Relaxed structures: Rh2Cu3

In Rh2Cu3, every Rh atom was replaced by Al, Co, Ru or Ag. Each began in the structure of Rh2Cu3, and the atoms and the lattice relaxed within its symmetry.

Rh2Cu3 (R-3m), relaxed in PBEsol (our DFT code):
{"group": "R-3m", "cell": {"a": 2.618, "c": 31.333}, "sites": [["Cu", "3a", 0, 0, 0], ["Cu", "6c", 0, 0, 0.397], ["Rh", "6c", 0, 0, 0.2015]]}

Rh2Cu3 (R-3m), relaxed in AM05 (VASP):
{"group": "R-3m", "cell": {"a": 2.614, "c": 31.356}, "sites": [["Cu", "3a", 0, 0, 0], ["Cu", "6c", 0, 0, 0.3972], ["Rh", "6c", 0, 0, 0.2013]]}

Rh2Cu3 (R-3m), relaxed in OFR2 (VASP):
{"group": "R-3m", "cell": {"a": 2.621, "c": 31.333}, "sites": [["Cu", "3a", 0, 0, 0], ["Cu", "6c", 0, 0, 0.3969], ["Rh", "6c", 0, 0, 0.2016]]}

Rh2Cu3 (R-3m), relaxed in r2SCAN+rVV10 (our DFT code):
{"group": "R-3m", "cell": {"a": 2.621, "c": 31.335}, "sites": [["Cu", "3a", 0, 0, 0], ["Cu", "6c", 0, 0, 0.3969], ["Rh", "6c", 0, 0, 0.2017]]}

Rh2Cu3 (R-3m), relaxed in HSE06 (our DFT code):
{"group": "R-3m", "cell": {"a": 2.636, "c": 31.764}, "sites": [["Cu", "3a", 0, 0, 0], ["Cu", "6c", 0, 0, 0.3979], ["Rh", "6c", 0, 0, 0.2007]]}

Rh2Cu3 (R-3m), relaxed in HSEsol (our DFT code):
{"group": "R-3m", "cell": {"a": 2.61, "c": 31.358}, "sites": [["Cu", "3a", 0, 0, 0], ["Cu", "6c", 0, 0, 0.3975], ["Rh", "6c", 0, 0, 0.2009]]}

Al2Cu3 (R-3m), relaxed in r2SCAN (our DFT code):
{"group": "R-3m", "cell": {"a": 2.71, "c": 30.898}, "sites": [["Al", "6c", 0, 0, 0.2046], ["Cu", "3a", 0, 0, 0], ["Cu", "6c", 0, 0, 0.3971]]}

Al2Cu3 (R-3m), relaxed in r2SCAN+rVV10 (our DFT code):
{"group": "R-3m", "cell": {"a": 2.701, "c": 30.83}, "sites": [["Al", "6c", 0, 0, 0.2047], ["Cu", "3a", 0, 0, 0], ["Cu", "6c", 0, 0, 0.397]]}

Al2Cu3 (R-3m), relaxed in HSEsol (our DFT code):
{"group": "R-3m", "cell": {"a": 2.709, "c": 31.028}, "sites": [["Al", "6c", 0, 0, 0.2047], ["Cu", "3a", 0, 0, 0], ["Cu", "6c", 0, 0, 0.3973]]}

Co2Cu3 (R-3m), spin-polarized, relaxed in r2SCAN (our DFT code):
{"group": "R-3m", "cell": {"a": 2.498, "c": 30.963}, "sites": [["Co", "6c", 0, 0, 0.1979], ["Cu", "3a", 0, 0, 0], ["Cu", "6c", 0, 0, 0.4008]]}

Co2Cu3 (R-3m), spin-polarized, relaxed in r2SCAN+rVV10 (our DFT code):
{"group": "R-3m", "cell": {"a": 2.489, "c": 30.832}, "sites": [["Co", "6c", 0, 0, 0.198], ["Cu", "3a", 0, 0, 0], ["Cu", "6c", 0, 0, 0.4007]]}

Co2Cu3 (R-3m), spin-polarized, relaxed in HSEsol (our DFT code):
{"group": "R-3m", "cell": {"a": 2.499, "c": 31.626}, "sites": [["Co", "6c", 0, 0, 0.2005], ["Cu", "3a", 0, 0, 0], ["Cu", "6c", 0, 0, 0.3994]]}

Ru2Cu3 (R-3m), relaxed in r2SCAN (our DFT code):
{"group": "R-3m", "cell": {"a": 2.636, "c": 31.392}, "sites": [["Cu", "3a", 0, 0, 0], ["Cu", "6c", 0, 0, 0.3971], ["Ru", "6c", 0, 0, 0.1998]]}

Ru2Cu3 (R-3m), relaxed in r2SCAN+rVV10 (our DFT code):
{"group": "R-3m", "cell": {"a": 2.628, "c": 31.256}, "sites": [["Cu", "3a", 0, 0, 0], ["Cu", "6c", 0, 0, 0.3971], ["Ru", "6c", 0, 0, 0.1999]]}

Ru2Cu3 (R-3m), relaxed in HSEsol (our DFT code):
{"group": "R-3m", "cell": {"a": 2.618, "c": 31.281}, "sites": [["Cu", "3a", 0, 0, 0], ["Cu", "6c", 0, 0, 0.3977], ["Ru", "6c", 0, 0, 0.199]]}

Ag2Cu3 (R-3m), relaxed in AM05 (VASP):
{"group": "R-3m", "cell": {"a": 2.715, "c": 32.101}, "sites": [["Ag", "6c", 0, 0, 0.2048], ["Cu", "3a", 0, 0, 0], ["Cu", "6c", 0, 0, 0.3936]]}

Ag2Cu3 (R-3m), relaxed in OFR2 (VASP):
{"group": "R-3m", "cell": {"a": 2.722, "c": 32.078}, "sites": [["Ag", "6c", 0, 0, 0.2051], ["Cu", "3a", 0, 0, 0], ["Cu", "6c", 0, 0, 0.3933]]}

Ag2Cu3 (R-3m), relaxed in r2SCAN+rVV10 (our DFT code):
{"group": "R-3m", "cell": {"a": 2.725, "c": 32.077}, "sites": [["Ag", "6c", 0, 0, 0.2052], ["Cu", "3a", 0, 0, 0], ["Cu", "6c", 0, 0, 0.393]]}

Ag2Cu3 (R-3m), relaxed in HSE06 (our DFT code):
{"group": "R-3m", "cell": {"a": 2.776, "c": 32.623}, "sites": [["Ag", "6c", 0, 0, 0.2048], ["Cu", "3a", 0, 0, 0], ["Cu", "6c", 0, 0, 0.3937]]}

Ag2Cu3 (R-3m), relaxed in HSEsol (our DFT code):
{"group": "R-3m", "cell": {"a": 2.735, "c": 32.103}, "sites": [["Ag", "6c", 0, 0, 0.2048], ["Cu", "3a", 0, 0, 0], ["Cu", "6c", 0, 0, 0.3937]]}

Ag2Cu3 (R-3m), held on the lattice of Rh2Cu3, relaxed in r2SCAN (our DFT code):
{"group": "R-3m", "cell": {"a": 2.63, "c": 31.465}, "sites": [["Ag", "6c", 0, 0, 0.2049], ["Cu", "3a", 0, 0, 0], ["Cu", "6c", 0, 0, 0.3934]]}

Ag2Cu3 (R-3m), held on the lattice of Rh2Cu3, relaxed in PBEsol (our DFT code):
{"group": "R-3m", "cell": {"a": 2.618, "c": 31.333}, "sites": [["Ag", "6c", 0, 0, 0.2046], ["Cu", "3a", 0, 0, 0], ["Cu", "6c", 0, 0, 0.3938]]}

Ag2Cu3 (R-3m), held on the lattice of Rh2Cu3, relaxed in r2SCAN+rVV10 (our DFT code):
{"group": "R-3m", "cell": {"a": 2.621, "c": 31.335}, "sites": [["Ag", "6c", 0, 0, 0.2048], ["Cu", "3a", 0, 0, 0], ["Cu", "6c", 0, 0, 0.3935]]}

Ag2Cu3 (R-3m), held on the lattice of Rh2Cu3, relaxed in HSEsol (our DFT code):
{"group": "R-3m", "cell": {"a": 2.61, "c": 31.356}, "sites": [["Ag", "6c", 0, 0, 0.2046], ["Cu", "3a", 0, 0, 0], ["Cu", "6c", 0, 0, 0.3939]]}
